Crystal record: ScMg2TaO6 (Pmm2)

ScMg2TaO6 was derived from ScPb2TaO6 (Amm2; itself made from PbZrO3 by substitution) by rearranging the Sc and Ta atoms into a pattern of space group Pmm2, then replacing Pb by Mg.

How was it computed?
PBEsol: plane-wave DFT (VASP), gave the structure
SevenNet-0: machine-learned potential, relaxed for itself

Computing times, on virtual CPUs of a shared server
Method | k-points | One run
PBEsol (VASP) | 7×5×5 | 2.5 min on 1 CPU
SevenNet-0 | n/a | under 1 s on 1 CPU
One run is the wall time to compute the 10-atom cell from scratch, at fixed geometry with those k-points, plus any analysis of its bands, orbitals and charges, which differs between methods.

An atom moved by 0.8 Å as the cell relaxed, so its bonds may not be those that it was built with. The cell's proportions changed by 38% as it relaxed. A machine-learned potential finds that this structure, once disturbed, distorts and gains at least 167 meV per atom.

Where are the atoms?
data_ScMg2TaO6
_symmetry_space_group_name_H-M 'Pmm2'
_symmetry_Int_Tables_number 25
_cell_length_a 3.609
_cell_length_b 5.627
_cell_length_c 7.215
_cell_angle_alpha 90
_cell_angle_beta 90
_cell_angle_gamma 90
loop_
_atom_site_label
_atom_site_fract_x
_atom_site_fract_y
_atom_site_fract_z
O1 0 0.2859 0.303
O2 0 0.2322 0.8757
O3 0.5 0 0.5744
O4 0.5 0.5 0.0946
Sc1 0 0 0.4531
Ta1 0 0.5 0.0293
Mg1 0.5 0 0.8423
Mg2 0.5 0.5 0.3629

What is known of its stability?
At 0 K, SevenNet-0 finds it unstable, with imaginary vibration at the zone centre (down to 139i cm⁻¹).

What does the calculation predict?
Band gap (eV): PBEsol gives 2.52
Formation energy (eV/atom): PBEsol gives −2.752, SevenNet-0 gives −2.724
Volume per atom (Å³): PBEsol gives 14.65, SevenNet-0 gives 15.23
Harmonic-mean electron mass (m_e): PBEsol gives 0.491

In PBEsol the gap is nearly direct; the valence edge is mainly O p; the conduction edge is mainly O s and Mg s.